Crystal record: Mn2Fe2PbO8 (P21/c)

The starting structure is that of Pb3V2O8 (P21/c), with the Pb on one of its sites replaced by Mn, and V replaced by Fe.

Method
VASP relaxed the atoms and the lattice in PBE+U, with PBE PAW potentials (O, Mn_pv, Fe_pv, Pb_d), a 520 eV cutoff, Gaussian smearing of 0.05 eV, U = 3.9 eV on Mn d, U = 5.3 eV on Fe d and 4×4×3 k-points along the computed cell's own vectors. r2SCAN was run once at that geometry, with no U, from the same starting spins. The spins are collinear and spin–orbit coupling is left out, so no moment has an orbital part. An atom's moment is the part within a sphere round it, so the atoms' moments needn't add up to the cell's. In a test, such moments on V to Ni lay typically 0.2 to 0.4 μB from measured ordered moments. In a test, a search of spin orders like the one below ended with antiparallel spins for three in four known antiferromagnets, and with parallel ones for seven in eight ferromagnets.

Computing times, on virtual CPUs of a shared server
Method | k-points | Work | Runs | Total CPU time
PBE+U (VASP) | 4×4×3 | 1 cell of 26 atoms, relaxed | 6 | 6.1 h
r2SCAN (VASP) | 4×4×3 | 1 cell of 26 atoms, fixed geometry | 1 | 2 h
A total includes any relaxation, mostly from another method's geometry, and further runs for band edges, spin states, other properties or references, whose cells and meshes can differ.

The atoms moved far, or the cell changed much in shape, as it relaxed. So its bonds may not be those of the starting structure. The PBE+U formation energy is against the pure elements, each relaxed by the same method but with no U on Mn or Fe. It includes the fitted corrections of Wang et al. (2021) that the Materials Project uses: −0.687 eV for each O, −1.668 eV for each Mn and −2.256 eV for each Fe. In a test on known compounds, such values lay typically 0.05 eV per atom from measured enthalpies, and over 0.18 in one case of ten. It doesn't show whether the crystal is stable against other compounds.

Structure
The crystal is monoclinic, P21/c (No. 14), with a = 5.716 Å, b = 6.759 Å, c = 8.946 Å, β = 110.9°. These and the sites are of the conventional cell, and the computed one has 26 atoms.

Element | Site | Position | Spin moment in PBE+U (μB) | Spin moment in r2SCAN (μB)
O | 4e | 0.1092, 0.5791, 0.3040 | 0.09 | 0.10
O | 4e | 0.6382, 0.4712, 0.2317 | 0.12 | 0.10
O | 4e | 0.1765, 0.6581, 0.0561 | 0.20 | 0.23
O | 4e | 0.3193, 0.2219, 0.0260 | 0.14 | 0.16
Mn | 4e | 0.5690, 0.1858, 0.2312 | −3.79 | −3.61
Fe | 4e | 0.1563, 0.0510, 0.4022 | 4.22 | 4.00
Pb | 2a | 0, 0, 0 | −0.02 | −0.03

Results
Property | Method and value
Net spin moment of the 26-atom cell | PBE+U gives 4.00 μB, r2SCAN gives 3.99 μB
Formation energy | PBE+U gives −1.621 eV/atom
Volume | PBE+U gives 12.42 Å³ per atom

In PBE+U the state given has antiparallel spins that don't cancel, and a gap at the computed k-points. Its spins started with sizes of 5 μB on Mn and 5 μB on Fe. The crystal was first relaxed from a start with parallel spins, and two other patterns of signs were then tried at that geometry. The lower lay 39 meV per atom of Fe or Mn below the first state, so it was relaxed in its turn and is the one given. The first had parallel spins, with a net moment of 36.00 μB for this cell. An order that wasn't tried may lie lower. The relaxation kept the symmetry of the atoms and their starting spins. Any distortions of under 0.02 Å were then averaged out.